Relaxed structures: CuCoS2

In CuCoS2, every Co atom was replaced by Al, Cr, Mn or Ni. Each began in the structure of CuCoS2, and the atoms and the lattice relaxed within its symmetry.

CuCoS2 (P63/mmc), relaxed in PBEsol (VASP):
{"group": "P6_3/mmc", "cell": {"a": 3.314, "c": 13.052}, "sites": [["Co", "2a", 0, 0, 0], ["Cu", "2c", "1/3", "2/3", 0.25], ["S", "4f", "1/3", "2/3", 0.0862]]}

CuCoS2 (P63/mmc), relaxed in WC (Quantum ESPRESSO):
{"group": "P6_3/mmc", "cell": {"a": 3.314, "c": 13.065}, "sites": [["Co", "2a", 0, 0, 0], ["Cu", "2c", "1/3", "2/3", 0.25], ["S", "4f", "1/3", "2/3", 0.0865]]}

CuAlS2 (P63/mmc), relaxed in PBEsol (VASP):
{"group": "P6_3/mmc", "cell": {"a": 3.517, "c": 13.615}, "sites": [["Al", "2a", 0, 0, 0], ["Cu", "2c", "1/3", "2/3", 0.25], ["S", "4f", "1/3", "2/3", 0.0942]]}

CuNiS2 (P63/mmc), unstable to distortion according to a learned potential, relaxed in WC (Quantum ESPRESSO):
{"group": "P6_3/mmc", "cell": {"a": 3.338, "c": 13.221}, "sites": [["Cu", "2c", "1/3", "2/3", 0.25], ["Ni", "2a", 0, 0, 0], ["S", "4f", "1/3", "2/3", 0.0895]]}

CuMnS2 (P63/mmc), held on the lattice of CuCoS2, spin-polarized, relaxed in PBEsol (VASP):
{"group": "P6_3/mmc", "cell": {"a": 3.314, "c": 13.053}, "sites": [["Cu", "2c", "1/3", "2/3", 0.25], ["Mn", "2a", 0, 0, 0], ["S", "4f", "1/3", "2/3", 0.0919]]}
